Relaxed structures: CoSi

Shear strain was applied to CoSi between [001] and [110]. The strain is the decrease of the right angle between them, in hundredths of a radian. Only the atoms relaxed in the strained cells.

CoSi (Pm-3m), +2.25% shear strain between [001] and [110], spin-polarized, relaxed in r2SCAN (our DFT code):
{"group": "C2/m", "cell": {"a": 3.908, "b": 3.907, "c": 2.763, "beta": 91.29}, "sites": [["Co", "2a", 0, 0, 0], ["Si", "2d", 0, 0.5, 0.5]]}

CoSi (Pm-3m), +2.25% shear strain between [001] and [110], spin-polarized, relaxed in PBEsol (our DFT code):
{"group": "C2/m", "cell": {"a": 3.894, "b": 3.894, "c": 2.754, "beta": 91.29}, "sites": [["Co", "2a", 0, 0, 0], ["Si", "2d", 0, 0.5, 0.5]]}

CoSi (Pm-3m), +2.25% shear strain between [001] and [110], spin-polarized, relaxed in OFR2 (VASP):
{"group": "C2/m", "cell": {"a": 3.892, "b": 3.892, "c": 2.752, "beta": 91.29}, "sites": [["Co", "2a", 0, 0, 0], ["Si", "2d", 0, 0.5, 0.5]]}

CoSi (Pm-3m), +2.25% shear strain between [001] and [110], spin-polarized, relaxed in r2SCAN+rVV10 (VASP):
{"group": "C2/m", "cell": {"a": 3.901, "b": 3.901, "c": 2.758, "beta": 91.29}, "sites": [["Co", "2a", 0, 0, 0], ["Si", "2d", 0, 0.5, 0.5]]}

CoSi (Pm-3m), +2.25% shear strain between [001] and [110], spin-polarized, relaxed in HSE06 (our DFT code):
{"group": "C2/m", "cell": {"a": 3.907, "b": 3.906, "c": 2.762, "beta": 91.29}, "sites": [["Co", "2a", 0, 0, 0], ["Si", "2d", 0, 0.5, 0.5]]}

CoSi (Pm-3m), +2.25% shear strain between [001] and [110], spin-polarized, relaxed in LDA (SIESTA):
{"group": "C2/m", "cell": {"a": 3.863, "b": 3.862, "c": 2.731, "beta": 91.29}, "sites": [["Co", "2a", 0, 0, 0], ["Si", "2d", 0, 0.5, 0.5]]}

CoSi (Pm-3m), +4.5% shear strain between [001] and [110], spin-polarized, relaxed in r2SCAN (our DFT code):
{"group": "C2/m", "cell": {"a": 3.908, "b": 3.907, "c": 2.764, "beta": 92.58}, "sites": [["Co", "2a", 0, 0, 0], ["Si", "2d", 0, 0.5, 0.5]]}

CoSi (Pm-3m), +4.5% shear strain between [001] and [110], spin-polarized, relaxed in PBEsol (our DFT code):
{"group": "C2/m", "cell": {"a": 3.895, "b": 3.894, "c": 2.754, "beta": 92.58}, "sites": [["Co", "2a", 0, 0, 0], ["Si", "2d", 0, 0.5, 0.5]]}

CoSi (Pm-3m), +4.5% shear strain between [001] and [110], spin-polarized, relaxed in OFR2 (VASP):
{"group": "C2/m", "cell": {"a": 3.893, "b": 3.892, "c": 2.753, "beta": 92.58}, "sites": [["Co", "2a", 0, 0, 0], ["Si", "2d", 0, 0.5, 0.5]]}

CoSi (Pm-3m), +4.5% shear strain between [001] and [110], spin-polarized, relaxed in r2SCAN+rVV10 (VASP):
{"group": "C2/m", "cell": {"a": 3.902, "b": 3.901, "c": 2.759, "beta": 92.58}, "sites": [["Co", "2a", 0, 0, 0], ["Si", "2d", 0, 0.5, 0.5]]}

CoSi (Pm-3m), +4.5% shear strain between [001] and [110], spin-polarized, relaxed in HSE06 (our DFT code):
{"group": "C2/m", "cell": {"a": 3.907, "b": 3.906, "c": 2.763, "beta": 92.58}, "sites": [["Co", "2a", 0, 0, 0], ["Si", "2d", 0, 0.5, 0.5]]}

CoSi (Pm-3m), +4.5% shear strain between [001] and [110], spin-polarized, relaxed in LDA (SIESTA):
{"group": "C2/m", "cell": {"a": 3.863, "b": 3.862, "c": 2.732, "beta": 92.58}, "sites": [["Co", "2a", 0, 0, 0], ["Si", "2d", 0, 0.5, 0.5]]}

CoSi (Pm-3m), +6.75% shear strain between [001] and [110], spin-polarized, relaxed in r2SCAN (our DFT code):
{"group": "C2/m", "cell": {"a": 3.91, "b": 3.907, "c": 2.764, "beta": 93.87}, "sites": [["Co", "2a", 0, 0, 0], ["Si", "2d", 0, 0.5, 0.5]]}

CoSi (Pm-3m), +6.75% shear strain between [001] and [110], spin-polarized, relaxed in PBEsol (our DFT code):
{"group": "C2/m", "cell": {"a": 3.896, "b": 3.894, "c": 2.755, "beta": 93.87}, "sites": [["Co", "2a", 0, 0, 0], ["Si", "2d", 0, 0.5, 0.5]]}

CoSi (Pm-3m), +6.75% shear strain between [001] and [110], spin-polarized, relaxed in LDA (VASP):
{"group": "C2/m", "cell": {"a": 3.867, "b": 3.865, "c": 2.734, "beta": 93.87}, "sites": [["Co", "2a", 0, 0, 0], ["Si", "2d", 0, 0.5, 0.5]]}

CoSi (Pm-3m), +6.75% shear strain between [001] and [110], spin-polarized, relaxed in OFR2 (VASP):
{"group": "C2/m", "cell": {"a": 3.894, "b": 3.892, "c": 2.754, "beta": 93.87}, "sites": [["Co", "2a", 0, 0, 0], ["Si", "2d", 0, 0.5, 0.5]]}

CoSi (Pm-3m), +6.75% shear strain between [001] and [110], spin-polarized, relaxed in r2SCAN+rVV10 (VASP):
{"group": "C2/m", "cell": {"a": 3.903, "b": 3.901, "c": 2.76, "beta": 93.87}, "sites": [["Co", "2a", 0, 0, 0], ["Si", "2d", 0, 0.5, 0.5]]}

CoSi (Pm-3m), +6.75% shear strain between [001] and [110], spin-polarized, relaxed in HSE06 (our DFT code):
{"group": "C2/m", "cell": {"a": 3.909, "b": 3.906, "c": 2.764, "beta": 93.87}, "sites": [["Co", "2a", 0, 0, 0], ["Si", "2d", 0, 0.5, 0.5]]}
